Computed properties of LuCrAsS (P4/nmm)

This crystal was built from LaCrAsS (P4/nmm; itself made from LaFeAsO by substitution) by replacing La by Lu.

Our DFT code relaxed the cell in PBEsol, with our DFT code's soft PAW datasets, plane waves to 420 eV, Gaussian smearing of 0.1 eV. That geometry also served for SCAN (VASP). A copy was also relaxed with the machine-learned potential PET-OMat-S.

Computing times, on virtual CPUs of a shared Intel Xeon (Granite Rapids) server
Method | k-points | One run
PBEsol (our DFT code) | 8×8×4 | 3.2 min on 2 CPUs
SCAN (VASP) | 8×8×4 | not given
HSE03 (our DFT code) | 5×5×3 | 2.8 min on 4 CPUs
PET-OMat-S | n/a | under 1 s on 1 CPU
One run is the wall time to compute the 8-atom cell from scratch, at fixed geometry with those k-points, plus any analysis of its bands, orbitals and charges, which differs between methods.

A machine-learned potential finds that this structure, once disturbed, distorts and gains at least 57 meV per atom. The density of states is a broadened average over interpolated bands, and can be 20% or more from the value at the Fermi level itself. The formation energy's elemental references include the S8 molecule. Bulk LuCrAsS was computed with one antiparallel order, which can lower its symmetry. At its relaxed geometry under PBEsol, the parallel order ends about 125 meV per magnetic atom higher, and no other order was tried.

The crystal is tetragonal (P4/nmm). Its primitive cell in POSCAR format:
LuCrAsS
1.0
4.411 0 0
0 4.411 0
0 0 7.8053
S Cr As Lu
2 2 2 2
Direct
0 0 0
0.5 0.5 0
0 0 0.5
0.5 0.5 0.5
0.5 0 0.6355
0 0.5 0.3645
0.5 0 0.1776
0 0.5 0.8224

Property | Method and value
Formation energy (eV/atom) | PBEsol gives −0.853, PET-OMat-S gives −0.846
Volume per atom (Å³) | PBEsol gives 18.98, PET-OMat-S gives 20.06
Bulk modulus (GPa) | PET-OMat-S gives 45
Density of states at E_F (states/eV per atom) | PBEsol gives 0.27, SCAN gives 0.20

It has no band gap in PBEsol, and the states at the Fermi level are mainly Cr d.

At 0 K, PET-OMat-S finds it unstable, with imaginary vibration in a supercell of 32 atoms (down to 28i cm⁻¹).